Relaxed structures: Sn2Si6C7Ge

The amount of V in Sn2Si6C7Ge was varied, by putting it in place of one Sn atom (site 1 of 2) in cells of 48 and 32 atoms. In each cell the atoms and the lattice relaxed.

V substituting for Sn (site 1 of 2) in Sn2Si6C7Ge (P3m1), 16.7% V, spin-polarized, relaxed in PBE (GPAW):
{"group": "P31m", "cell": {"a": 5.656, "c": 22.241}, "sites": [["C", "1a", 0, 0, 0.8904], ["C", "2b", "1/3", "2/3", 0.8937], ["C", "3c", 0, 0.3098, 0.7558], ["C", "3c", 0, 0.3332, 0.0044], ["C", "3c", 0, 0.3333, 0.5073], ["C", "3c", 0, 0.3334, 0.2306], ["C", "3c", 0, 0.6666, 0.6178], ["C", "3c", 0, 0.6666, 0.1178], ["Ge", "1a", 0, 0, 0.3637], ["Ge", "2b", "1/3", "2/3", 0.3638], ["Si", "1a", 0, 0, 0.2555], ["Si", "2b", "1/3", "2/3", 0.2556], ["Si", "3c", 0, 0.3282, 0.9178], ["Si", "3c", 0, 0.3332, 0.4223], ["Si", "3c", 0, 0.3333, 0.1437], ["Si", "3c", 0, 0.6664, 0.5346], ["Si", "3c", 0, 0.6667, 0.031], ["Sn", "2b", "1/3", "2/3", 0.7951], ["Sn", "3c", 0, 0.3327, 0.6586], ["V", "1a", 0, 0, 0.7932]]}
